Hexagonal Gd9Nb4As from first principles

The starting structure is that of Hf9Mo4As (P63/mmc), with Hf replaced by Gd, and Mo replaced by Nb.

Method
VASP relaxed the atoms and the lattice in PBE+U, with PBE PAW potentials (As, Nb_pv, Gd), a 520 eV cutoff, Gaussian smearing of 0.1 eV, U = 6 eV on Gd f and 3×3×3 k-points along the computed cell's own vectors. The spins are collinear and spin–orbit coupling is left out, so no moment has an orbital part. An atom's moment is the part within a sphere round it, so the atoms' moments needn't add up to the cell's.

Computing times, on virtual CPUs of a shared server
Method | k-points | Work | Runs | Total CPU time
PBE+U (VASP) | 3×3×3 | 1 cell of 28 atoms, relaxed | 4 | 38 h
A total includes any relaxation, mostly from another method's geometry, and further runs for band edges, spin states, other properties or references, whose cells and meshes can differ.

The PBE+U formation energy is against the pure elements, each relaxed by the same method, and has no fitted corrections. In a test on known compounds, such values lay typically 0.05 eV per atom from measured enthalpies, and over 0.18 in one case of ten. It doesn't show whether the crystal is stable against other compounds.

Results
Property | Method and value
Net spin moment of the 28-atom cell | PBE+U gives 144.72 μB
Formation energy | PBE+U gives −0.065 eV/atom
Volume | PBE+U gives 27.83 Å³ per atom

In PBE+U the state given has parallel spins, and no gap or one of under 0.1 eV. Its spins started with sizes of 7 μB on Gd. The crystal was relaxed from a start with parallel spins. No other order was tried, so the true one is left open. The relaxation kept the symmetry of the atoms and their starting spins. Any distortions of under 0.02 Å were then averaged out.

Structure
The crystal is hexagonal, P63/mmc (No. 194), with a = 9.659 Å, c = 9.643 Å. These and the sites are of the conventional cell, and the computed one has 28 atoms.

Element | Site | Position | Spin moment in PBE+U (μB)
As | 2c | 1/3, 2/3, 1/4 | −0.06
Nb | 2a | 0, 0, 0 | 0.23
Nb | 6h | 0.1935, 0.0968, 1/4 | 0.27
Gd | 12k | 0.1970, 0.3940, 0.0513 | 7.11
Gd | 6h | 0.5374, 0.0749, 1/4 | 7.15